Crystal record: CaGeSeO6 (P312)

The starting structure is a calculated one from the Open Quantum Materials Database.

Structure relaxed by HSE06 in our DFT code. Also run on that structure: the hybrid HISS+SOC (our DFT code). Relaxed separately: r2SCAN (our DFT code) and the machine-learned potential MACE-MPA-0.

Computing times, on virtual CPUs of a shared AMD EPYC server
Method | k-points | One run
HSE06 (our DFT code) | 6×6×5 | 84 s on 2 CPUs
HSE06 (VASP) | 3×3×3 | not given
r2SCAN (our DFT code) | 6×6×5 | 40 s on 1 CPU
MS0 (VASP) | 6×6×5 | not given
r2SCAN+D3(BJ) (our DFT code) | 6×6×5 | 21 s on 1 CPU
HISS+SOC (our DFT code) | 4×4×3 | 2.8 min on 2 CPUs
MACE-MPA-0 | n/a | under 1 s on 1 CPU
One run is the wall time to compute the 9-atom cell from scratch, at fixed geometry with those k-points, plus any analysis of its bands, orbitals and charges, which differs between methods. Semilocal runs correct the energies, forces and stresses of HSE06 (VASP) for a coarse k-mesh, and a single run's time leaves them out.

HISS is a doubly range-separated hybrid on PBE, with exact exchange only at middle range.

The crystal is trigonal (P312). Its primitive cell in POSCAR format:
CaGeSeO6
1.0
4.8581 0 0
-2.429 4.2072 0
0 0 5.0941
O Ca Ge Se
6 1 1 1
Direct
0.3836 0.0148 0.7004
0.9852 0.3689 0.7004
0.6311 0.6164 0.7004
0.9852 0.6164 0.2996
0.6311 0.0148 0.2996
0.3836 0.3689 0.2996
0 0 0
0.3333 0.6667 0.5
0.6667 0.3333 0.5

Ca has 6 O at 2.38 Å; Ge has 6 O at 1.88 Å; Se has 6 O at 1.79 Å.

Band gap (eV): HSE06 gives 5.08, r2SCAN gives 3.59, HISS+SOC gives 6.09
Formation energy (eV/atom): HSE06 gives −1.619, r2SCAN gives −1.733, MACE-MPA-0 gives −1.748
Volume per atom (Å³): HSE06 gives 11.57, r2SCAN gives 11.60, MACE-MPA-0 gives 12.09
Bulk modulus (GPa): MACE-MPA-0 gives 114
Harmonic-mean electron mass (m_e): r2SCAN gives 0.581
Shear modulus (GPa): MACE-MPA-0 gives 58
Debye temperature from elasticity (K): MACE-MPA-0 gives 524
Highest TO phonon at Γ (cm⁻¹): MACE-MPA-0 gives 679

In HSE06 the gap is indirect; the valence edge is mainly O p; the conduction edge is mainly O p, Se s and O s.

At 0 K, PBEsol in our DFT code finds no imaginary vibration at the zone centre.